Relaxed structures: C7H10O5

In C7H10O5, every O atom was replaced by S, Se or Te. Each began in the structure of C7H10O5, and the atoms and the lattice relaxed within its symmetry.

C7H10O5 (P1), relaxed in r2SCAN+rVV10 (our DFT code) (doubtful):
22
Lattice="5.0279 0.006 -0.0248 -1.1992 5.1905 0.1732 -1.7231 -1.3906 6.9277" pbc="T T T"
O 1.299 0.677 0.385
C 0.623 0.809 1.526
H 1.411 3.337 1.541
O -0.556 0.533 1.639
H 2.498 0.97 2.505
C 1.528 2.921 2.543
C 1.492 1.38 2.61
H 2.465 3.292 2.971
O 0.407 3.358 3.319
C 0.936 1.139 4.001
H 0.282 0.265 4.056
C 0.237 2.453 4.4
H -0.835 2.338 4.572
O 2.037 0.988 4.918
H 2.747 -0.501 4.987
O 1.99 3.841 5.414
C 0.968 2.892 5.706
C 1.638 1.614 6.151
H 0.284 3.295 6.458
H -1.044 -0.995 6.562
H 0.953 0.959 6.697
H 2.534 1.785 6.75

C7H10Se5 (P1), relaxed in rVV10 (our DFT code):
22
Lattice="5.9905 0.0091 -0.0113 -1.4387 7.0606 0.7399 -2.0795 -1.3264 6.6309" pbc="T T T"
Se 2.398 1.038 0.353
H 3.42 3.906 0.709
H 4.792 5.064 0.683
H 0.759 3.767 1.174
C 1.148 1.322 1.774
Se -0.43 0.462 1.922
C 1.065 3.791 2.227
H 1.797 4.592 2.384
H 2.738 2.487 2.617
C 1.638 2.419 2.707
Se -0.536 4.189 3.336
C 1.269 2.174 4.197
H 0.757 1.21 4.277
H 3.152 -0.386 4.839
C 0.382 3.266 4.837
Se 2.404 5.49 4.965
Se 2.905 2.04 5.388
H -0.429 2.779 5.399
C 1.153 4.149 5.831
H -0.633 -1.055 6.076
H 0.466 4.756 6.436
C 1.974 3.211 6.702

C7H10Se5 (P1), relaxed in LDA (SIESTA):
22
Lattice="5.9534 -0.1906 0.0089 -1.6594 6.6478 0.6855 -2.0007 -1.1887 6.3475" pbc="T T T"
Se 2.307 0.719 0.196
H 3.35 3.348 0.755
H 4.575 4.727 0.821
H 0.706 3.602 1.018
C 1.088 1.144 1.579
Se -0.561 0.429 1.758
C 1.002 3.579 2.105
H 1.713 4.426 2.318
H 2.739 2.29 2.374
C 1.614 2.219 2.509
Se -0.622 3.838 3.187
C 1.307 1.929 3.991
H 0.911 0.88 4.079
C 0.31 2.903 4.642
Se 2.038 5.267 4.842
H 3.074 -0.198 4.947
Se 2.944 2 5.132
H -0.482 2.3 5.173
H -0.825 -1.014 5.499
C 0.969 3.803 5.687
H 0.209 4.323 6.338
C 1.899 2.934 6.501
